Relaxed structures: CaCo2Si2

Biaxial strain was applied to CaCo2Si2 in the (001) plane. Positive strain is tensile. The atoms and the rest of the lattice relaxed, so that the only stress is the imposed one.

CaCo2Si2 (I4/mmm), -2.4% biaxial strain in the (001) plane, relaxed in r2SCAN (our DFT code):
{"group": "I4/mmm", "cell": {"a": 3.773, "c": 10.085}, "sites": [["Ca", "2a", 0, 0, 0], ["Co", "4d", 0, 0.5, 0.25], ["Si", "4e", 0, 0, 0.3668]]}

CaCo2Si2 (I4/mmm), -2.4% biaxial strain in the (001) plane, relaxed in PBEsol (our DFT code):
{"group": "I4/mmm", "cell": {"a": 3.753, "c": 10.008}, "sites": [["Ca", "2a", 0, 0, 0], ["Co", "4d", 0, 0.5, 0.25], ["Si", "4e", 0, 0, 0.3692]]}

CaCo2Si2 (I4/mmm), -2.4% biaxial strain in the (001) plane, relaxed in BEEF-vdW (VASP):
{"group": "I4/mmm", "cell": {"a": 3.812, "c": 10.064}, "sites": [["Ca", "2a", 0, 0, 0], ["Co", "4d", 0, 0.5, 0.25], ["Si", "4e", 0, 0, 0.3699]]}

CaCo2Si2 (I4/mmm), -2.4% biaxial strain in the (001) plane, relaxed in HSE06 (our DFT code):
{"group": "I4/mmm", "cell": {"a": 3.779, "c": 9.97}, "sites": [["Ca", "2a", 0, 0, 0], ["Co", "4d", 0, 0.5, 0.25], ["Si", "4e", 0, 0, 0.3636]]}

CaCo2Si2 (I4/mmm), -2.4% biaxial strain in the (001) plane, relaxed in LDA (CP2K):
{"group": "I4/mmm", "cell": {"a": 3.724, "c": 9.925}, "sites": [["Ca", "2a", 0, 0, 0], ["Co", "4d", 0, 0.5, 0.25], ["Si", "4e", 0, 0, 0.3692]]}

CaCo2Si2 (I4/mmm), -1.2% biaxial strain in the (001) plane, relaxed in r2SCAN (our DFT code):
{"group": "I4/mmm", "cell": {"a": 3.819, "c": 9.979}, "sites": [["Ca", "2a", 0, 0, 0], ["Co", "4d", 0, 0.5, 0.25], ["Si", "4e", 0, 0, 0.3666]]}

CaCo2Si2 (I4/mmm), -1.2% biaxial strain in the (001) plane, relaxed in PBEsol (our DFT code):
{"group": "I4/mmm", "cell": {"a": 3.799, "c": 9.906}, "sites": [["Ca", "2a", 0, 0, 0], ["Co", "4d", 0, 0.5, 0.25], ["Si", "4e", 0, 0, 0.3686]]}

CaCo2Si2 (I4/mmm), -1.2% biaxial strain in the (001) plane, relaxed in BEEF-vdW (VASP):
{"group": "I4/mmm", "cell": {"a": 3.859, "c": 9.964}, "sites": [["Ca", "2a", 0, 0, 0], ["Co", "4d", 0, 0.5, 0.25], ["Si", "4e", 0, 0, 0.3694]]}

CaCo2Si2 (I4/mmm), -1.2% biaxial strain in the (001) plane, relaxed in HSE06 (our DFT code):
{"group": "I4/mmm", "cell": {"a": 3.825, "c": 9.866}, "sites": [["Ca", "2a", 0, 0, 0], ["Co", "4d", 0, 0.5, 0.25], ["Si", "4e", 0, 0, 0.3634]]}

CaCo2Si2 (I4/mmm), -1.2% biaxial strain in the (001) plane, relaxed in LDA (CP2K):
{"group": "I4/mmm", "cell": {"a": 3.769, "c": 9.821}, "sites": [["Ca", "2a", 0, 0, 0], ["Co", "4d", 0, 0.5, 0.25], ["Si", "4e", 0, 0, 0.3687]]}

CaCo2Si2 (I4/mmm), +1.2% biaxial strain in the (001) plane, relaxed in r2SCAN (our DFT code):
{"group": "I4/mmm", "cell": {"a": 3.912, "c": 9.793}, "sites": [["Ca", "2a", 0, 0, 0], ["Co", "4d", 0, 0.5, 0.25], ["Si", "4e", 0, 0, 0.366]]}

CaCo2Si2 (I4/mmm), +1.2% biaxial strain in the (001) plane, relaxed in PBEsol (our DFT code):
{"group": "I4/mmm", "cell": {"a": 3.891, "c": 9.725}, "sites": [["Ca", "2a", 0, 0, 0], ["Co", "4d", 0, 0.5, 0.25], ["Si", "4e", 0, 0, 0.3676]]}

CaCo2Si2 (I4/mmm), +1.2% biaxial strain in the (001) plane, relaxed in BEEF-vdW (VASP):
{"group": "I4/mmm", "cell": {"a": 3.952, "c": 9.787}, "sites": [["Ca", "2a", 0, 0, 0], ["Co", "4d", 0, 0.5, 0.25], ["Si", "4e", 0, 0, 0.3684]]}

CaCo2Si2 (I4/mmm), +1.2% biaxial strain in the (001) plane, relaxed in HSE06 (our DFT code):
{"group": "I4/mmm", "cell": {"a": 3.918, "c": 9.685}, "sites": [["Ca", "2a", 0, 0, 0], ["Co", "4d", 0, 0.5, 0.25], ["Si", "4e", 0, 0, 0.363]]}

CaCo2Si2 (I4/mmm), +1.2% biaxial strain in the (001) plane, relaxed in LDA (CP2K):
{"group": "I4/mmm", "cell": {"a": 3.861, "c": 9.639}, "sites": [["Ca", "2a", 0, 0, 0], ["Co", "4d", 0, 0.5, 0.25], ["Si", "4e", 0, 0, 0.3676]]}

CaCo2Si2 (I4/mmm), +2.4% biaxial strain in the (001) plane, relaxed in r2SCAN (our DFT code):
{"group": "I4/mmm", "cell": {"a": 3.959, "c": 9.709}, "sites": [["Ca", "2a", 0, 0, 0], ["Co", "4d", 0, 0.5, 0.25], ["Si", "4e", 0, 0, 0.3656]]}

CaCo2Si2 (I4/mmm), +2.4% biaxial strain in the (001) plane, relaxed in PBEsol (our DFT code):
{"group": "I4/mmm", "cell": {"a": 3.937, "c": 9.637}, "sites": [["Ca", "2a", 0, 0, 0], ["Co", "4d", 0, 0.5, 0.25], ["Si", "4e", 0, 0, 0.3669]]}

CaCo2Si2 (I4/mmm), +2.4% biaxial strain in the (001) plane, relaxed in BEEF-vdW (VASP):
{"group": "I4/mmm", "cell": {"a": 3.999, "c": 9.699}, "sites": [["Ca", "2a", 0, 0, 0], ["Co", "4d", 0, 0.5, 0.25], ["Si", "4e", 0, 0, 0.3677]]}

CaCo2Si2 (I4/mmm), +2.4% biaxial strain in the (001) plane, relaxed in HSE06 (our DFT code):
{"group": "I4/mmm", "cell": {"a": 3.964, "c": 9.603}, "sites": [["Ca", "2a", 0, 0, 0], ["Co", "4d", 0, 0.5, 0.25], ["Si", "4e", 0, 0, 0.3628]]}

CaCo2Si2 (I4/mmm), +2.4% biaxial strain in the (001) plane, relaxed in LDA (CP2K):
{"group": "I4/mmm", "cell": {"a": 3.907, "c": 9.55}, "sites": [["Ca", "2a", 0, 0, 0], ["Co", "4d", 0, 0.5, 0.25], ["Si", "4e", 0, 0, 0.3668]]}

CaCo2Si2 (I4/mmm), +2.4% biaxial strain in the (001) plane, other dimensions held, relaxed in r2SCAN (our DFT code):
{"group": "I4/mmm", "cell": {"a": 3.959, "c": 9.883}, "sites": [["Ca", "2a", 0, 0, 0], ["Co", "4d", 0, 0.5, 0.25], ["Si", "4e", 0, 0, 0.3644]]}

CaCo2Si2 (I4/mmm), +2.4% biaxial strain in the (001) plane, other dimensions held, relaxed in PBEsol (our DFT code):
{"group": "I4/mmm", "cell": {"a": 3.937, "c": 9.812}, "sites": [["Ca", "2a", 0, 0, 0], ["Co", "4d", 0, 0.5, 0.25], ["Si", "4e", 0, 0, 0.366]]}

CaCo2Si2 (I4/mmm), +2.4% biaxial strain in the (001) plane, other dimensions held, relaxed in BEEF-vdW (VASP):
{"group": "I4/mmm", "cell": {"a": 3.999, "c": 9.875}, "sites": [["Ca", "2a", 0, 0, 0], ["Co", "4d", 0, 0.5, 0.25], ["Si", "4e", 0, 0, 0.3669]]}

CaCo2Si2 (I4/mmm), +2.4% biaxial strain in the (001) plane, other dimensions held, relaxed in HSE06 (our DFT code):
{"group": "I4/mmm", "cell": {"a": 3.964, "c": 9.772}, "sites": [["Ca", "2a", 0, 0, 0], ["Co", "4d", 0, 0.5, 0.25], ["Si", "4e", 0, 0, 0.3613]]}

CaCo2Si2 (I4/mmm), +2.4% biaxial strain in the (001) plane, other dimensions held, relaxed in LDA (CP2K):
{"group": "I4/mmm", "cell": {"a": 3.907, "c": 9.726}, "sites": [["Ca", "2a", 0, 0, 0], ["Co", "4d", 0, 0.5, 0.25], ["Si", "4e", 0, 0, 0.3659]]}
